Relaxed structures from a DFT study of interstitial Mg in Si2ON2 (Cmc21)

They can include metastable forms and reference structures, such as a clean host or a free molecule. Learned potentials proposed many of the starting structures, and made any amorphous part.

A periodic cell (MgN32O16Si32, charge -1, atomic moments summing to 0.3 μB), relaxed in r2SCAN:
81
Lattice="8.8846 -5.5009 0 -8.8846 -5.5009 0 0 -5.5009 -9.712" pbc="T T T"
O 4.454 -12.529 -9.651
O -0.002 -15.366 -9.587
O 0.028 -9.857 -9.594
O -4.426 -12.507 -9.368
N 2.488 -14.423 -8.988
N -6.913 -11.667 -8.992
N -1.938 -11.668 -8.993
N 1.977 -11.648 -8.982
N 6.931 -11.649 -8.983
N -2.464 -8.923 -8.989
N -2.407 -14.38 -8.942
N 2.432 -8.877 -8.941
Si -1.57 -11.806 -7.322
Si 1.582 -11.797 -7.308
Si -6.016 -9.058 -7.303
Si -2.844 -9.06 -7.304
Si 2.873 -9.05 -7.309
Si 6.038 -9.051 -7.31
Si -1.555 -6.296 -7.31
Si 1.599 -6.304 -7.323
O 0.009 -12.125 -7.089
O -4.43 -9.36 -7.116
O 4.456 -9.382 -7.098
O 0.019 -6.624 -7.094
N 2.496 -13.047 -6.571
N -6.926 -10.299 -6.554
N -1.932 -10.299 -6.555
N -2.468 -7.547 -6.574
N -2.489 -13.043 -6.55
N 1.96 -10.297 -6.545
N 6.952 -10.298 -6.546
N 2.516 -7.541 -6.548
Si 1.572 -10.164 -4.874
Si -1.589 -10.117 -4.862
Si -5.992 -7.411 -4.885
Si -2.863 -7.411 -4.887
Si 2.873 -7.399 -4.883
Si 6.04 -7.4 -4.884
Si -1.545 -4.663 -4.876
Si 1.617 -4.615 -4.861
O -4.428 -6.982 -4.764
O 0.003 -9.831 -4.637
O 4.456 -7.117 -4.62
O 0.024 -4.33 -4.637
N -1.916 -11.665 -4.143
N 1.957 -11.666 -4.128
N -6.344 -8.897 -4.13
N -2.51 -8.896 -4.133
N 2.495 -8.909 -4.13
N 6.415 -8.911 -4.131
N -1.928 -6.166 -4.129
N 1.943 -6.164 -4.142
Si 2.875 -9.065 -2.47
Si -3.301 -9.033 -2.463
Si 1.574 -6.257 -2.472
Si 7.335 -6.258 -2.472
Si -2.851 -3.565 -2.471
Si 3.329 -3.531 -2.459
Si -7.267 -6.347 -2.45
Si -1.594 -6.347 -2.45
O 0.014 -12.089 -2.19
O 4.454 -9.347 -2.223
O 0.01 -6.586 -2.19
N -2.103 -10.323 -1.708
N 1.973 -10.301 -1.713
N -6.323 -7.55 -1.706
N -2.536 -7.555 -1.706
N 2.542 -7.517 -1.719
N 6.368 -7.52 -1.719
Mg 4.447 -5.772 -1.66
N -1.951 -4.802 -1.713
N 2.13 -4.823 -1.707
O 4.45 -3.838 -1.012
Si 1.627 -4.627 -0.071
Si 7.284 -4.63 -0.071
Si -2.896 -7.427 -0.04
Si 2.823 -7.428 -0.013
Si -7.306 -4.686 -0.049
Si -1.552 -4.685 -0.049
Si -2.801 -1.927 -0.014
Si 2.927 -1.927 -0.041

A periodic cell (MgN32O16Si32, charge -1, atomic moments summing to 0.3 μB), relaxed in r2SCAN:
81
Lattice="8.8846 -5.5009 0 -8.8846 -5.5009 0 0 -5.5009 -9.712" pbc="T T T"
Si -2.886 -12.937 -9.694
Si 2.854 -12.937 -9.695
Si -1.588 -10.159 -9.685
Si 1.557 -10.159 -9.685
O -4.457 -12.598 -9.456
O 4.427 -12.598 -9.458
O -0.015 -15.289 -9.374
O -0.015 -9.859 -9.408
N -2.507 -14.439 -8.939
N 2.477 -14.438 -8.939
N -6.93 -11.664 -8.902
N -1.937 -11.691 -8.927
N 1.907 -11.691 -8.927
N 6.899 -11.664 -8.903
N -2.509 -8.914 -8.937
N 2.478 -8.914 -8.937
Si -1.613 -11.821 -7.25
Si 1.582 -11.822 -7.25
Si -6.019 -9.083 -7.283
Si -2.875 -9.062 -7.271
Si 2.843 -9.062 -7.271
Si 5.987 -9.083 -7.284
Si -1.597 -6.32 -7.259
Si 1.565 -6.321 -7.259
O -4.447 -9.378 -7.018
O 4.415 -9.377 -7.017
O -0.016 -6.602 -6.992
O -0.015 -12.198 -6.841
N -2.507 -13.085 -6.495
N 2.477 -13.084 -6.494
N -6.908 -10.327 -6.499
N -1.968 -10.312 -6.517
N 1.938 -10.313 -6.518
N 6.877 -10.327 -6.499
N -2.498 -7.571 -6.486
N 2.467 -7.571 -6.485
Si -1.571 -10.163 -4.83
Si 1.542 -10.164 -4.83
Si -6.015 -7.385 -4.811
Si -2.873 -7.434 -4.814
Si 2.843 -7.433 -4.815
Si 5.985 -7.385 -4.812
Si -1.624 -4.676 -4.846
Si 1.593 -4.676 -4.845
O -0.016 -4.217 -4.769
Mg -0.015 -13.012 -4.69
O -0.014 -9.706 -4.72
O -4.446 -7.051 -4.57
O 4.416 -7.05 -4.57
N -1.788 -11.738 -4.162
N 1.758 -11.739 -4.162
N -2.541 -8.956 -4.073
N 2.512 -8.956 -4.073
N -6.419 -8.912 -4.084
N 6.387 -8.913 -4.084
N -1.92 -6.183 -4.076
N 1.889 -6.183 -4.076
O -0.015 -2.264 -2.81
Si -2.895 -9.12 -2.381
Si 2.865 -9.119 -2.381
Si -1.592 -6.328 -2.384
Si 1.559 -6.328 -2.384
Si -2.827 -3.509 -2.378
Si 2.797 -3.509 -2.378
Si -7.797 -6.394 -2.295
Si 7.767 -6.394 -2.297
O -4.5 -9.332 -2.169
O 4.47 -9.33 -2.169
O -0.016 -6.646 -2.146
N -1.978 -10.341 -1.652
N 1.947 -10.339 -1.653
N -2.516 -7.572 -1.655
N 2.483 -7.571 -1.655
N -6.491 -7.523 -1.643
N 6.461 -7.523 -1.643
N -1.961 -4.818 -1.641
N 1.929 -4.818 -1.642
Si -7.352 -4.693 -0.016
Si 7.322 -4.693 -0.016
Si -2.867 -1.889 -0.01
Si 2.836 -1.889 -0.01

A periodic cell (MgN32O16Si32, charge +2), relaxed in HSE06:
81
Lattice="8.8846 -5.5009 0 -8.8846 -5.5009 0 0 -5.5009 -9.712" pbc="T T T"
O 0.003 -15.088 -9.548
Mg 0.001 -12.943 -9.542
O 0.003 -9.899 -9.476
O -4.485 -12.553 -9.447
O 4.491 -12.552 -9.447
N -2.491 -14.416 -8.955
N 2.496 -14.416 -8.955
N -1.859 -11.754 -9.02
N 1.864 -11.754 -9.019
N -7.012 -11.674 -8.966
N 7.017 -11.673 -8.966
N -2.487 -8.936 -8.96
N 2.492 -8.936 -8.96
O 0.002 -12.28 -7.257
Si -1.597 -11.845 -7.278
Si 1.602 -11.845 -7.278
Si -5.992 -9.091 -7.271
Si -2.854 -9.076 -7.283
Si 2.859 -9.076 -7.282
Si 5.997 -9.092 -7.271
Si -1.557 -6.324 -7.27
Si 1.562 -6.324 -7.269
O -4.423 -9.421 -7.056
O 4.427 -9.422 -7.057
O 0.002 -6.646 -6.995
N -1.912 -10.332 -6.55
N 1.916 -10.332 -6.551
N -2.522 -13.07 -6.533
N 2.526 -13.07 -6.532
N -6.936 -10.317 -6.525
N 6.941 -10.317 -6.524
N -2.489 -7.57 -6.534
N 2.494 -7.569 -6.534
Si -1.567 -10.182 -4.859
Si 1.572 -10.182 -4.859
Si -2.847 -7.421 -4.857
Si 2.853 -7.421 -4.857
Si 5.986 -7.42 -4.85
Si 1.566 -4.661 -4.85
Si -5.981 -7.42 -4.85
Si -1.561 -4.661 -4.85
O 0.003 -9.866 -4.616
O -4.413 -7.081 -4.601
O 4.419 -7.082 -4.6
O 0.003 -4.306 -4.607
N -1.95 -11.689 -4.112
N 1.955 -11.689 -4.112
N -6.361 -8.937 -4.109
N -2.492 -8.939 -4.111
N 2.496 -8.938 -4.112
N 6.366 -8.937 -4.109
N -1.878 -6.199 -4.092
N 1.884 -6.199 -4.093
Si -2.874 -9.099 -2.448
Si 2.879 -9.1 -2.448
Si -7.314 -6.338 -2.444
Si -1.579 -6.33 -2.417
Si 1.585 -6.33 -2.417
Si 7.319 -6.339 -2.444
Si -2.877 -3.574 -2.437
Si 2.882 -3.573 -2.437
O 0.002 -12.146 -2.191
O -4.438 -9.397 -2.166
O 4.443 -9.398 -2.166
O 0.002 -6.697 -1.938
N -1.945 -10.329 -1.68
N 1.949 -10.328 -1.68
N -6.398 -7.576 -1.674
N -2.485 -7.592 -1.663
N 2.49 -7.592 -1.663
N 6.402 -7.576 -1.674
N -1.949 -4.822 -1.683
N 1.954 -4.822 -1.683
Si -2.952 -7.433 -0.019
Si 2.958 -7.433 -0.018
Si -7.294 -4.664 -0.02
Si -1.576 -4.653 -0.023
Si 1.581 -4.653 -0.023
Si 7.298 -4.664 -0.021
Si -2.821 -1.913 -0.004
Si 2.826 -1.912 -0.004

A periodic cell (MgN32O16Si32, charge +1, net moment 1 μB), relaxed in HSE06:
81
Lattice="8.8846 -5.5009 0 -8.8846 -5.5009 0 0 -5.5009 -9.712" pbc="T T T"
Mg 0.002 -12.961 -9.701
Si -7.299 -10.202 -9.707
Si 7.303 -10.202 -9.706
O -4.439 -12.59 -9.46
O 4.444 -12.59 -9.46
O 0.003 -9.882 -9.499
O 0.002 -15.494 -9.352
N -2.5 -14.44 -8.958
N 2.506 -14.441 -8.959
N -1.889 -11.713 -8.993
N 1.894 -11.712 -8.992
N -2.503 -8.936 -8.953
N 2.507 -8.936 -8.954
N -6.909 -11.693 -8.948
N 6.913 -11.693 -8.948
Si -1.588 -11.829 -7.273
Si 1.594 -11.83 -7.272
Si -6.001 -9.088 -7.28
Si -2.864 -9.074 -7.276
Si 2.869 -9.073 -7.277
Si 6.006 -9.088 -7.279
Si -1.568 -6.329 -7.284
Si 1.572 -6.329 -7.283
O 0.002 -12.186 -7.134
O -4.432 -9.405 -7.035
O 4.436 -9.405 -7.037
O 0.002 -6.651 -7.045
N -2.506 -13.07 -6.534
N 2.512 -13.07 -6.533
N -6.935 -10.32 -6.531
N -1.935 -10.324 -6.535
N 1.94 -10.324 -6.537
N 6.94 -10.32 -6.53
N -2.484 -7.573 -6.526
N 2.489 -7.573 -6.525
Si -1.568 -10.174 -4.855
Si 1.573 -10.175 -4.856
Si -5.995 -7.417 -4.856
Si -2.856 -7.422 -4.859
Si 2.862 -7.421 -4.858
Si 6 -7.417 -4.856
Si -1.566 -4.656 -4.862
Si 1.571 -4.656 -4.864
O 0.003 -9.86 -4.62
O -4.425 -7.09 -4.613
O 4.431 -7.089 -4.613
O 0.003 -4.321 -4.617
N -1.951 -11.681 -4.106
N 1.956 -11.681 -4.105
N -6.37 -8.929 -4.109
N -2.483 -8.929 -4.101
N 2.487 -8.929 -4.103
N 6.375 -8.929 -4.108
N -1.916 -6.179 -4.11
N 1.921 -6.178 -4.109
Si -2.854 -9.086 -2.434
Si 2.859 -9.086 -2.436
Si -7.312 -6.335 -2.434
Si -1.594 -6.299 -2.443
Si 1.599 -6.3 -2.443
Si 7.317 -6.335 -2.435
Si -2.889 -3.564 -2.439
Si 2.894 -3.563 -2.44
O 0.002 -12.16 -2.193
O -4.425 -9.39 -2.18
O 4.429 -9.39 -2.181
O 0.002 -6.587 -2.085
N -1.931 -10.325 -1.67
N 1.936 -10.324 -1.671
N -6.38 -7.568 -1.672
N -2.491 -7.562 -1.685
N 2.498 -7.562 -1.684
N 6.385 -7.568 -1.673
N -1.971 -4.808 -1.678
N 1.977 -4.808 -1.679
Si -2.896 -7.443 -0.018
Si 2.901 -7.442 -0.017
Si -1.585 -4.645 -0.017
Si 1.59 -4.646 -0.019
Si -2.872 -1.925 -0.003
Si 2.876 -1.924 -0.002

A periodic cell (MgN32O16Si32), relaxed in HSE06:
81
Lattice="8.8846 -5.5009 0 -8.8846 -5.5009 0 0 -5.5009 -9.712" pbc="T T T"
Si -2.882 -12.933 -9.691
Si 2.833 -12.938 -9.673
Si -7.321 -10.195 -9.695
Si -1.594 -10.197 -9.694
Si 1.546 -10.176 -9.701
Si 7.307 -10.177 -9.7
Si -2.861 -7.441 -9.673
Si 2.851 -7.43 -9.692
O -0.007 -15.387 -9.441
O -4.458 -12.648 -9.417
O -0.024 -9.886 -9.437
O 4.429 -12.565 -9.263
N -2.466 -14.427 -8.929
N 2.478 -14.446 -8.934
N -6.946 -11.689 -8.916
N -1.97 -11.691 -8.915
N 1.956 -11.671 -8.902
N 6.898 -11.673 -8.902
N -2.509 -8.949 -8.932
N 2.435 -8.924 -8.931
Si -6.02 -9.11 -7.256
Si -2.896 -9.113 -7.253
Si 2.819 -9.068 -7.276
Si 6.034 -9.07 -7.275
Si 1.547 -11.865 -7.227
Si -1.586 -11.832 -7.245
Mg 4.434 -11.699 -7.196
O 4.426 -9.53 -7.201
Si -1.577 -6.366 -7.227
Si 1.557 -6.328 -7.245
O -4.458 -9.518 -7.065
O -0.013 -12.215 -6.996
O -0.016 -6.712 -6.994
N 2.664 -13.029 -6.566
N -2.692 -7.532 -6.565
N -2.541 -13.074 -6.499
N -6.998 -10.305 -6.502
N -1.918 -10.309 -6.499
N 1.958 -10.342 -6.505
N 6.89 -10.348 -6.503
N 2.514 -7.57 -6.5
O -4.457 -6.058 -5.291
Si 1.618 -10.219 -4.803
Si -1.569 -10.137 -4.807
Si 2.855 -7.412 -4.811
Si 5.999 -7.416 -4.811
Si -5.634 -7.322 -4.787
Si -3.282 -7.326 -4.785
Si -1.651 -4.719 -4.802
Si 1.537 -4.633 -4.81
O 0.034 -9.932 -4.587
O 4.428 -7.096 -4.584
O -0.067 -4.43 -4.596
N -1.962 -11.675 -4.076
N 2.051 -11.704 -4.059
N -6.437 -8.891 -4.095
N -2.482 -8.894 -4.093
N 2.487 -8.922 -4.065
N 6.366 -8.924 -4.061
N -2.082 -6.206 -4.059
N 1.931 -6.171 -4.077
Si 2.856 -3.579 -2.451
Si -2.889 -9.082 -2.449
Si 2.856 -9.089 -2.395
Si -7.304 -6.357 -2.428
Si -1.61 -6.36 -2.429
Si 1.551 -6.325 -2.41
Si 7.304 -6.327 -2.409
Si -2.887 -3.592 -2.392
O -0.006 -12.158 -2.184
O -4.459 -9.423 -2.171
O -0.023 -6.661 -2.187
O 4.426 -9.393 -2.123
N -1.969 -10.328 -1.646
N 1.935 -10.337 -1.648
N -6.397 -7.587 -1.639
N -2.517 -7.589 -1.638
N 2.499 -7.564 -1.632
N 6.359 -7.567 -1.632
N -1.965 -4.841 -1.647
N 1.933 -4.824 -1.648

A periodic cell (MgN32O16Si32, charge -1, net moment 1 μB), relaxed in HSE06:
81
Lattice="8.8846 -5.5009 0 -8.8846 -5.5009 0 0 -5.5009 -9.712" pbc="T T T"
Si -2.877 -12.932 -9.687
Si 2.83 -12.932 -9.676
Si -7.318 -10.192 -9.699
Si -1.597 -10.191 -9.698
Si -2.861 -7.432 -9.676
Si 2.847 -7.431 -9.687
O -0.005 -15.381 -9.451
O -4.457 -12.655 -9.423
O -0.025 -9.88 -9.45
O 4.427 -12.562 -9.273
N -2.461 -14.424 -8.924
N 2.468 -14.44 -8.945
N -6.936 -11.681 -8.911
N -1.979 -11.68 -8.912
N 1.94 -11.667 -8.921
N 6.914 -11.666 -8.922
N -2.499 -8.939 -8.943
N 2.43 -8.924 -8.925
Si -6.014 -9.09 -7.259
Si -2.902 -9.089 -7.257
Si 2.819 -9.077 -7.273
Si 6.034 -9.077 -7.273
Si 1.543 -11.868 -7.24
Si -1.6 -11.819 -7.242
O -4.458 -9.542 -7.154
O 4.427 -9.532 -7.199
Si -1.574 -6.366 -7.241
Si 1.568 -6.319 -7.242
Mg 4.428 -11.746 -7.114
O -0.027 -12.197 -7.004
O -0.005 -6.696 -7.005
N 2.649 -13.018 -6.591
N -2.68 -7.516 -6.591
N -2.549 -13.073 -6.502
N -6.981 -10.3 -6.5
N -1.935 -10.299 -6.5
N 1.948 -10.343 -6.511
N 6.906 -10.343 -6.51
N 2.518 -7.573 -6.502
O -4.457 -6.004 -5.236
Si 1.615 -10.245 -4.805
Si -1.578 -10.134 -4.809
Si 2.851 -7.425 -4.811
Si 6.002 -7.425 -4.812
Si -1.645 -4.741 -4.805
Si 1.547 -4.633 -4.809
Si -5.566 -7.361 -4.73
Si -3.348 -7.36 -4.727
O 0.027 -9.932 -4.598
O 4.426 -7.114 -4.58
O -0.058 -4.423 -4.604
N -1.964 -11.68 -4.081
N 2.023 -11.728 -4.067
N -6.422 -8.914 -4.08
N -2.491 -8.91 -4.08
N 2.477 -8.933 -4.067
N 6.376 -8.932 -4.066
N -2.051 -6.226 -4.068
N 1.93 -6.18 -4.08
Si -2.912 -9.057 -2.445
Si 2.854 -9.094 -2.4
Si -7.308 -6.362 -2.437
Si -1.606 -6.361 -2.437
Si 1.557 -6.317 -2.409
Si 7.297 -6.316 -2.41
Si -2.885 -3.593 -2.399
Si 2.88 -3.558 -2.445
O -0.016 -12.149 -2.179
O -0.015 -6.648 -2.176
O 4.427 -9.386 -2.128
O 4.427 -3.96 -2.094
N -1.971 -10.317 -1.654
N 1.937 -10.341 -1.651
N 1.94 -4.817 -1.654
N -6.431 -7.592 -1.617
N -2.484 -7.59 -1.617
N 2.501 -7.564 -1.639
N 6.353 -7.564 -1.64
N -1.967 -4.839 -1.65
Si 1.546 -4.67 0
Si 7.308 -4.669 0

A periodic cell (MgN32O16Si32, charge -2), relaxed in HSE06:
81
Lattice="8.8846 -5.5009 0 -8.8846 -5.5009 0 0 -5.5009 -9.712" pbc="T T T"
Si -1.562 -10.156 -9.707
O 0.039 -15.343 -9.494
O -4.424 -12.617 -9.517
O 4.482 -12.595 -9.55
O 0.022 -9.872 -9.454
N -2.447 -14.424 -8.95
N 2.509 -14.422 -8.955
N -2.461 -8.897 -8.958
N -6.901 -11.665 -8.938
N -1.929 -11.669 -8.933
N 1.967 -11.681 -8.941
N 6.971 -11.654 -8.942
N 2.512 -8.92 -8.948
Si -1.596 -11.773 -7.256
Si 1.615 -11.828 -7.263
Si 2.897 -9.071 -7.289
Si 6.05 -9.065 -7.292
Si -6.017 -9.039 -7.273
Si -2.854 -8.988 -7.275
Si -1.567 -6.332 -7.26
Si 1.61 -6.326 -7.281
O 4.473 -9.374 -7.053
O -4.433 -9.319 -7.092
O 0.033 -6.598 -7.031
O -0.003 -12.125 -6.887
N -2.468 -13.056 -6.515
N -6.831 -10.354 -6.52
N -1.959 -10.27 -6.53
N 1.984 -10.312 -6.532
N 6.956 -10.298 -6.534
N 2.525 -7.575 -6.513
N -2.481 -7.531 -6.493
N 2.335 -13.13 -6.449
Mg 0.479 -13.153 -4.903
Si -1.569 -4.695 -4.866
Si 1.695 -4.689 -4.86
Si 1.598 -10.164 -4.844
Si -1.575 -10.085 -4.845
Si -3.244 -7.361 -4.768
Si 2.924 -7.434 -4.844
Si 6.08 -7.371 -4.824
O 0.065 -4.285 -4.788
O 0.025 -9.749 -4.671
Si -5.575 -7.322 -4.725
O 4.495 -7.072 -4.602
N -1.79 -11.66 -4.155
N 1.905 -11.704 -4.157
N -6.35 -8.904 -4.103
N -2.583 -8.922 -4.102
N 2.563 -8.942 -4.096
N 6.469 -8.897 -4.107
N -1.99 -6.164 -4.125
N 1.99 -6.191 -4.093
O -4.425 -7.056 -3.49
O 0.039 -2.147 -3.027
Si 7.759 -6.411 -2.452
Si -1.597 -6.338 -2.462
Si -2.88 -9.105 -2.414
Si 2.92 -9.112 -2.409
Si -7.643 -6.427 -2.436
Si 1.587 -6.329 -2.421
Si -2.761 -3.519 -2.414
Si 2.869 -3.519 -2.408
O 0.003 -6.608 -2.27
O 4.528 -9.245 -2.193
O -4.462 -9.387 -2.066
N -1.933 -10.352 -1.702
N 2.042 -10.364 -1.679
N 2.481 -7.585 -1.669
N 6.592 -7.547 -1.663
N -1.937 -4.835 -1.659
N 1.97 -4.828 -1.669
N -6.554 -7.585 -1.62
N -2.4 -7.606 -1.641
Si 7.347 -4.672 -0.058
Si -2.837 -7.429 -0.009
Si 2.898 -7.427 -0.011
Si -7.271 -4.675 -0.046
Si 1.599 -4.662 -0.004
Si -2.798 -1.882 -0.039
Si 2.865 -1.903 -0.028

A periodic cell (MgN32O16Si32, charge -3, net moment 1 μB), relaxed in HSE06:
81
Lattice="8.8846 -5.5009 0 -8.8846 -5.5009 0 0 -5.5009 -9.712" pbc="T T T"
Si -7.308 -10.083 -9.672
Si 2.782 -7.39 -9.666
Si 2.831 -12.799 -9.619
Si 1.509 -10.165 -9.637
O -0.02 -15.322 -9.532
O -4.52 -12.687 -9.49
O 4.439 -12.527 -9.519
O -0.083 -9.887 -9.489
N -2.152 -11.649 -9.099
N -2.572 -8.893 -9.059
N -2.536 -14.443 -9.029
N 6.956 -11.669 -9.001
N 2.451 -14.334 -8.895
N -6.922 -11.587 -8.9
N 2.334 -8.845 -8.89
N 2.008 -11.56 -8.807
O -0.11 -12.363 -7.835
Si -1.627 -11.846 -7.448
Si -2.86 -9.096 -7.36
Si 5.965 -9.085 -7.355
Si 2.824 -9.059 -7.252
Si -1.568 -6.324 -7.317
Si -6.046 -8.989 -7.23
Si 1.603 -6.282 -7.227
Si 1.264 -11.787 -7.07
O 4.397 -9.473 -7.139
O -4.465 -9.311 -7.066
O 0.02 -6.616 -7.055
N -1.889 -10.323 -6.819
N -2.671 -13.041 -6.678
N 6.945 -10.299 -6.58
N -2.476 -7.576 -6.582
N 2.386 -13.026 -6.477
N -6.933 -10.273 -6.469
N 1.871 -10.219 -6.451
N 2.569 -7.506 -6.481
Si -0.151 -12.717 -5.125
Mg -1.352 -10.022 -4.964
Si -2.945 -7.44 -4.903
Si 6.124 -7.438 -4.946
Si -1.578 -4.677 -4.89
Si -6.062 -7.354 -4.827
Si 3.026 -7.347 -4.81
O -4.495 -6.979 -4.794
Si 1.594 -4.644 -4.791
Si 1.642 -10.052 -4.74
O 4.589 -6.95 -4.612
O 0.004 -4.662 -4.494
N -1.681 -11.863 -4.157
O 0.261 -9.543 -4.196
N 6.293 -8.99 -4.163
N -2.014 -6.189 -4.158
N -2.749 -8.896 -4.13
N 2.758 -8.866 -4.068
N 2.14 -11.541 -3.962
N -6.382 -8.882 -4.036
N 2.086 -6.128 -4.036
Si -2.953 -9.053 -2.505
Si -1.602 -6.331 -2.502
Si 7.362 -6.288 -2.473
Si -2.85 -3.544 -2.47
Si 2.934 -8.987 -2.368
Si 1.563 -6.295 -2.403
Si -7.27 -6.222 -2.368
Si 2.824 -3.543 -2.357
O -0.017 -6.646 -2.254
O 0.041 -11.99 -2.067
O -4.504 -9.368 -2.051
O 4.489 -9.299 -2.04
N -1.929 -4.799 -1.756
N -2.008 -10.301 -1.734
N -2.542 -7.555 -1.731
N 6.436 -7.535 -1.726
N 2.035 -10.242 -1.598
N -6.457 -7.536 -1.615
N 2.468 -7.509 -1.594
N 1.883 -4.783 -1.617
Si -2.95 -7.44 -0.083
Si -1.66 -4.672 -0.056
Si 7.292 -4.657 -0.071
Si -2.885 -1.885 -0.066

A periodic cell (MgN32O16Si32, charge -4), relaxed in HSE06:
81
Lattice="8.8846 -5.5009 0 -8.8846 -5.5009 0 0 -5.5009 -9.712" pbc="T T T"
Si -1.653 -10.217 -9.705
Si 1.515 -10.152 -9.658
Si -7.31 -10.079 -9.679
Si 2.805 -7.377 -9.677
Si 2.846 -12.795 -9.64
O -0.022 -15.327 -9.524
O -4.502 -12.657 -9.514
O 4.452 -12.533 -9.524
O -0.069 -9.875 -9.485
N -2.569 -14.473 -9.024
N -2.079 -11.684 -9.005
N 6.963 -11.679 -8.982
N -2.567 -8.905 -9.044
N 2.46 -14.33 -8.916
N -6.918 -11.583 -8.907
N 2.341 -8.832 -8.908
N 2.036 -11.542 -8.84
O -0.041 -12.475 -7.882
Si 5.886 -9.108 -7.36
Si -2.857 -9.102 -7.348
Si 2.804 -9.083 -7.264
Si -1.577 -6.319 -7.295
Si -1.538 -11.932 -7.226
O 4.341 -9.612 -7.166
Si -6.029 -8.984 -7.249
Si 1.61 -6.282 -7.232
Si 1.289 -11.825 -7.118
O -4.463 -9.33 -7.07
O 0.022 -6.603 -7.046
N -1.896 -10.312 -6.81
N 5.981 -7.552 -6.762
N 6.918 -10.295 -6.571
N -2.491 -7.567 -6.564
N 2.469 -13.001 -6.519
N -6.93 -10.263 -6.486
N 1.825 -10.23 -6.471
N 2.577 -7.517 -6.495
Si -0.298 -12.65 -5.302
Mg -1.375 -10.033 -4.954
Si 6.2 -7.431 -5.018
Si -2.951 -7.429 -4.879
Si -1.589 -4.662 -4.883
Si 1.626 -10.039 -4.756
Si -6.084 -7.335 -4.847
Si 3.069 -7.341 -4.824
O -4.506 -6.982 -4.754
Si 1.59 -4.634 -4.81
O 4.622 -6.966 -4.602
O 0.003 -4.656 -4.516
O 0.25 -9.518 -4.215
N -1.715 -11.828 -4.095
N 6.308 -8.979 -4.143
N -6.41 -8.86 -4.052
N -2.738 -8.875 -4.098
N 2.758 -8.862 -4.086
N -2.021 -6.175 -4.136
N 2.102 -6.118 -4.058
N 2.122 -11.525 -3.973
Si -2.942 -9.042 -2.474
Si -1.604 -6.325 -2.477
Si -2.835 -3.544 -2.456
Si 2.942 -8.981 -2.386
Si 1.573 -6.283 -2.427
Si 7.356 -6.286 -2.444
Si -7.275 -6.209 -2.378
Si 2.824 -3.523 -2.376
O -0.006 -6.632 -2.274
O 0.046 -11.989 -2.055
O -4.508 -9.354 -2.06
O 4.492 -9.292 -2.043
N -2.014 -10.302 -1.703
N -2.516 -7.555 -1.688
N 6.454 -7.547 -1.694
N -1.936 -4.808 -1.711
N 2.03 -10.227 -1.608
N -6.449 -7.519 -1.627
N 2.479 -7.496 -1.615
N 1.884 -4.768 -1.64
Si -2.909 -7.422 -0.021
Si 7.283 -4.662 -0.047
Si -2.868 -1.901 -0.046

A periodic cell (MgN32O16Si32, charge +2), relaxed in DD-RSH-CAM:
81
Lattice="8.8846 -5.5009 0 -8.8846 -5.5009 0 0 -5.5009 -9.712" pbc="T T T"
O 0.003 -15.129 -9.566
Mg 0.001 -12.935 -9.53
O -4.484 -12.627 -9.486
O 4.49 -12.626 -9.486
O 0.003 -9.975 -9.517
N -6.975 -11.666 -8.954
N -1.884 -11.748 -9.008
N 1.888 -11.748 -9.007
N 6.979 -11.665 -8.955
N -2.449 -14.405 -8.94
N 2.454 -14.405 -8.942
N -2.45 -8.93 -8.947
N 2.455 -8.93 -8.947
O 0.003 -12.217 -7.288
Si -1.599 -11.836 -7.276
Si 1.604 -11.837 -7.275
Si -6 -9.081 -7.269
Si -2.85 -9.066 -7.281
Si 2.855 -9.066 -7.282
Si 6.005 -9.081 -7.268
Si -1.564 -6.314 -7.269
Si 1.568 -6.314 -7.268
O -4.425 -9.346 -7.096
O 4.43 -9.347 -7.096
O 0.002 -6.568 -7.037
N -2.483 -13.077 -6.519
N 2.488 -13.078 -6.517
N -6.9 -10.325 -6.51
N -1.948 -10.34 -6.538
N 1.953 -10.339 -6.539
N 6.905 -10.326 -6.51
N -2.452 -7.578 -6.521
N 2.458 -7.577 -6.521
Si -1.573 -10.192 -4.856
Si 1.578 -10.193 -4.857
Si -2.843 -7.433 -4.854
Si 2.848 -7.432 -4.854
Si -5.989 -7.43 -4.846
Si 5.994 -7.43 -4.847
Si -1.567 -4.672 -4.846
Si 1.572 -4.672 -4.847
O 0.002 -9.944 -4.658
O -4.415 -7.155 -4.64
O 4.421 -7.156 -4.639
O 0.003 -4.382 -4.643
N -1.985 -11.681 -4.096
N 1.99 -11.681 -4.095
N -6.397 -8.93 -4.093
N -2.455 -8.932 -4.096
N 2.459 -8.931 -4.097
N 6.402 -8.93 -4.093
N -1.915 -6.193 -4.077
N 1.921 -6.192 -4.077
Si -2.866 -9.089 -2.443
Si 2.871 -9.09 -2.444
Si -7.309 -6.326 -2.438
Si -1.579 -6.322 -2.412
Si 1.585 -6.323 -2.412
Si 7.313 -6.327 -2.438
Si -2.872 -3.565 -2.433
Si 2.877 -3.565 -2.433
O 0.002 -12.068 -2.225
O -4.436 -9.322 -2.204
O 4.441 -9.322 -2.205
O 0.002 -6.65 -1.964
N -1.98 -10.335 -1.662
N 1.983 -10.334 -1.662
N -6.435 -7.584 -1.66
N 6.44 -7.584 -1.661
N -1.985 -4.831 -1.669
N 1.99 -4.832 -1.67
N -2.442 -7.601 -1.645
N 2.448 -7.602 -1.644
Si -2.943 -7.441 -0.014
Si 2.948 -7.441 -0.013
Si -7.297 -4.671 -0.015
Si -1.58 -4.663 -0.021
Si 1.586 -4.663 -0.022
Si 7.302 -4.67 -0.015
Si -2.816 -1.923 -0.002
Si 2.821 -1.923 -0.002
